Relaxed structures: W3Ru

In W3Ru, one W atom in 24 was replaced by V, Zr or Nb. All runs used one cell of 32 atoms, in which the atoms and the lattice relaxed.

W3Ru (Pm-3n), relaxed in r2SCAN:
{"group": "Pm-3n", "cell": {"a": 4.98}, "sites": [["Ru", "2a", 0, 0, 0], ["W", "6d", 0, 0.25, 0.5]]}

W3Ru (Pm-3n), relaxed in r2SCAN+SOC:
{"group": "Pm-3n", "cell": {"a": 4.982}, "sites": [["Ru", "2a", 0, 0, 0], ["W", "6d", 0, 0.25, 0.5]]}

W3Ru (Pm-3n), relaxed in HSE06:
{"group": "Pm-3n", "cell": {"a": 4.966}, "sites": [["Ru", "2a", 0, 0, 0], ["W", "6d", 0, 0.25, 0.5]]}

W3Ru (Pm-3n), relaxed in HSE03:
{"group": "Pm-3n", "cell": {"a": 4.968}, "sites": [["Ru", "2a", 0, 0, 0], ["W", "6d", 0, 0.25, 0.5]]}

V substituting for W in W3Ru (Pm-3n), 1 in 24, relaxed in r2SCAN:
{"group": "I-4m2", "cell": {"a": 9.957, "c": 9.914}, "sites": [["Ru", "8i", 0, 0.2498, 0.375], ["Ru", "8i", 0, 0.2524, 0.872], ["V", "2d", 0, 0.5, 0.75], ["W", "2a", 0, 0, 0], ["W", "2b", 0, 0, 0.5], ["W", "2c", 0, 0.5, 0.25], ["W", "4e", 0, 0, 0.2499], ["W", "4f", 0, 0.5, 0.5051], ["W", "16j", 0.1249, 0.2501, 0.1243], ["W", "16j", 0.1249, 0.2506, 0.6254]]}

V substituting for W in W3Ru (Pm-3n), 1 in 24, relaxed in PBEsol:
{"group": "I-4m2", "cell": {"a": 9.916, "c": 9.869}, "sites": [["Ru", "8i", 0, 0.25, 0.3753], ["Ru", "8i", 0, 0.2524, 0.8723], ["V", "2d", 0, 0.5, 0.75], ["W", "2a", 0, 0, 0], ["W", "2b", 0, 0, 0.5], ["W", "2c", 0, 0.5, 0.25], ["W", "4e", 0, 0, 0.2499], ["W", "4f", 0, 0.5, 0.5054], ["W", "16j", 0.1249, 0.2501, 0.1243], ["W", "16j", 0.1249, 0.2505, 0.6255]]}

V substituting for W in W3Ru (Pm-3n), 1 in 24, relaxed in r2SCAN+SOC:
{"group": "I-4m2", "cell": {"a": 9.961, "c": 9.916}, "sites": [["Ru", "8i", 0, 0.2497, 0.3751], ["Ru", "8i", 0, 0.2524, 0.872], ["V", "2d", 0, 0.5, 0.75], ["W", "2a", 0, 0, 0], ["W", "2b", 0, 0, 0.5], ["W", "2c", 0, 0.5, 0.25], ["W", "4e", 0, 0, 0.25], ["W", "4f", 0, 0.5, 0.5052], ["W", "16j", 0.1249, 0.2501, 0.1244], ["W", "16j", 0.1249, 0.2506, 0.6253]]}

V substituting for W in W3Ru (Pm-3n), 1 in 24, relaxed in HSE06:
{"group": "I-4m2", "cell": {"a": 9.928, "c": 9.882}, "sites": [["Ru", "8i", 0, 0.2492, 0.3746], ["Ru", "8i", 0, 0.2528, 0.871], ["V", "2d", 0, 0.5, 0.75], ["W", "2a", 0, 0, 0], ["W", "2b", 0, 0, 0.5], ["W", "2c", 0, 0.5, 0.25], ["W", "4e", 0, 0, 0.25], ["W", "4f", 0, 0.5, 0.5057], ["W", "16j", 0.1248, 0.2501, 0.1241], ["W", "16j", 0.125, 0.2507, 0.6252]]}

V substituting for W in W3Ru (Pm-3n), 1 in 24, relaxed in HSE03:
{"group": "I-4m2", "cell": {"a": 9.932, "c": 9.887}, "sites": [["Ru", "8i", 0, 0.2494, 0.3747], ["Ru", "8i", 0, 0.2527, 0.8713], ["V", "2d", 0, 0.5, 0.75], ["W", "2a", 0, 0, 0], ["W", "2b", 0, 0, 0.5], ["W", "2c", 0, 0.5, 0.25], ["W", "4e", 0, 0, 0.25], ["W", "4f", 0, 0.5, 0.5057], ["W", "16j", 0.1249, 0.2501, 0.1242], ["W", "16j", 0.125, 0.2507, 0.6253]]}

Zr substituting for W in W3Ru (Pm-3n), 1 in 24, relaxed in r2SCAN:
{"group": "I-4m2", "cell": {"a": 9.994, "c": 9.985}, "sites": [["Ru", "8i", 0, 0.247, 0.8747], ["Ru", "8i", 0, 0.2498, 0.3738], ["W", "2a", 0, 0, 0], ["W", "2b", 0, 0, 0.5], ["W", "2c", 0, 0.5, 0.25], ["W", "4e", 0, 0, 0.2497], ["W", "4f", 0, 0.5, 0.0042], ["W", "16j", 0.1247, 0.2505, 0.1242], ["W", "16j", 0.1254, 0.2472, 0.6241], ["Zr", "2d", 0, 0.5, 0.75]]}

Zr substituting for W in W3Ru (Pm-3n), 1 in 24, relaxed in PBEsol:
{"group": "I-4m2", "cell": {"a": 9.951, "c": 9.939}, "sites": [["Ru", "8i", 0, 0.2474, 0.8748], ["Ru", "8i", 0, 0.2499, 0.3744], ["W", "2a", 0, 0, 0], ["W", "2b", 0, 0, 0.5], ["W", "2c", 0, 0.5, 0.25], ["W", "4e", 0, 0, 0.2497], ["W", "4f", 0, 0.5, 0.0037], ["W", "16j", 0.1247, 0.2505, 0.1243], ["W", "16j", 0.1254, 0.2472, 0.6244], ["Zr", "2d", 0, 0.5, 0.75]]}

Zr substituting for W in W3Ru (Pm-3n), 1 in 24, relaxed in r2SCAN+SOC:
{"group": "I-4m2", "cell": {"a": 9.998, "c": 9.989}, "sites": [["Ru", "8i", 0, 0.2472, 0.875], ["Ru", "8i", 0, 0.25, 0.374], ["W", "2a", 0, 0, 0], ["W", "2b", 0, 0, 0.5], ["W", "2c", 0, 0.5, 0.25], ["W", "4e", 0, 0, 0.2498], ["W", "4f", 0, 0.5, 0.004], ["W", "16j", 0.1247, 0.2503, 0.1245], ["W", "16j", 0.1254, 0.2472, 0.624], ["Zr", "2d", 0, 0.5, 0.75]]}

Zr substituting for W in W3Ru (Pm-3n), 1 in 24, relaxed in HSE06:
{"group": "I-4m2", "cell": {"a": 9.963, "c": 9.956}, "sites": [["Ru", "8i", 0, 0.2466, 0.8738], ["Ru", "8i", 0, 0.2495, 0.3727], ["W", "2a", 0, 0, 0], ["W", "2b", 0, 0, 0.5], ["W", "2c", 0, 0.5, 0.25], ["W", "4e", 0, 0, 0.2496], ["W", "4f", 0, 0.5, 0.0043], ["W", "16j", 0.1247, 0.2505, 0.1237], ["W", "16j", 0.1255, 0.2475, 0.6237], ["Zr", "2d", 0, 0.5, 0.75]]}

Zr substituting for W in W3Ru (Pm-3n), 1 in 24, relaxed in HSE03:
{"group": "I-4m2", "cell": {"a": 9.968, "c": 9.961}, "sites": [["Ru", "8i", 0, 0.2467, 0.8742], ["Ru", "8i", 0, 0.2496, 0.3731], ["W", "2a", 0, 0, 0], ["W", "2b", 0, 0, 0.5], ["W", "2c", 0, 0.5, 0.25], ["W", "4e", 0, 0, 0.2496], ["W", "4f", 0, 0.5, 0.0043], ["W", "16j", 0.1247, 0.2505, 0.1239], ["W", "16j", 0.1255, 0.2474, 0.6239], ["Zr", "2d", 0, 0.5, 0.75]]}

Nb substituting for W in W3Ru (Pm-3n), 1 in 24, relaxed in r2SCAN:
{"group": "I-4m2", "cell": {"a": 9.977, "c": 9.963}, "sites": [["Nb", "2d", 0, 0.5, 0.75], ["Ru", "8i", 0, 0.2495, 0.8743], ["Ru", "8i", 0, 0.25, 0.3745], ["W", "2a", 0, 0, 0], ["W", "2b", 0, 0, 0.5], ["W", "2c", 0, 0.5, 0.25], ["W", "4e", 0, 0, 0.2498], ["W", "4f", 0, 0.5, 0.0009], ["W", "16j", 0.1248, 0.25, 0.1246], ["W", "16j", 0.1252, 0.2486, 0.6245]]}

Nb substituting for W in W3Ru (Pm-3n), 1 in 24, relaxed in PBEsol:
{"group": "I-4m2", "cell": {"a": 9.935, "c": 9.918}, "sites": [["Nb", "2d", 0, 0.5, 0.75], ["Ru", "8i", 0, 0.2497, 0.8745], ["Ru", "8i", 0, 0.2501, 0.3748], ["W", "2a", 0, 0, 0], ["W", "2b", 0, 0, 0.5], ["W", "2c", 0, 0.5, 0.25], ["W", "4e", 0, 0, 0.2498], ["W", "4f", 0, 0.5, 0.0006], ["W", "16j", 0.1248, 0.25, 0.1246], ["W", "16j", 0.1252, 0.2485, 0.6247]]}

Nb substituting for W in W3Ru (Pm-3n), 1 in 24, relaxed in r2SCAN+SOC:
{"group": "I-4m2", "cell": {"a": 9.98, "c": 9.967}, "sites": [["Nb", "2d", 0, 0.5, 0.75], ["Ru", "8i", 0, 0.2495, 0.8745], ["Ru", "8i", 0, 0.2501, 0.3746], ["W", "2a", 0, 0, 0], ["W", "2b", 0, 0, 0.5], ["W", "2c", 0, 0.5, 0.25], ["W", "4e", 0, 0, 0.2499], ["W", "4f", 0, 0.5, 0.0007], ["W", "16j", 0.1249, 0.25, 0.1247], ["W", "16j", 0.1252, 0.2485, 0.6244]]}

Nb substituting for W in W3Ru (Pm-3n), 1 in 24, relaxed in HSE06:
{"group": "I-4m2", "cell": {"a": 9.946, "c": 9.933}, "sites": [["Nb", "2d", 0, 0.5, 0.75], ["Ru", "8i", 0, 0.2495, 0.8738], ["Ru", "8i", 0, 0.2497, 0.374], ["W", "2a", 0, 0, 0], ["W", "2b", 0, 0, 0.5], ["W", "2c", 0, 0.5, 0.25], ["W", "4e", 0, 0, 0.2497], ["W", "4f", 0, 0.5, 0.0007], ["W", "16j", 0.1248, 0.2501, 0.1244], ["W", "16j", 0.1253, 0.2488, 0.6243]]}

Nb substituting for W in W3Ru (Pm-3n), 1 in 24, relaxed in HSE03:
{"group": "I-4m2", "cell": {"a": 9.951, "c": 9.938}, "sites": [["Nb", "2d", 0, 0.5, 0.75], ["Ru", "8i", 0, 0.2495, 0.874], ["Ru", "8i", 0, 0.2498, 0.3742], ["W", "2a", 0, 0, 0], ["W", "2b", 0, 0, 0.5], ["W", "2c", 0, 0.5, 0.25], ["W", "4e", 0, 0, 0.2498], ["W", "4f", 0, 0.5, 0.0007], ["W", "16j", 0.1248, 0.2501, 0.1245], ["W", "16j", 0.1253, 0.2487, 0.6244]]}
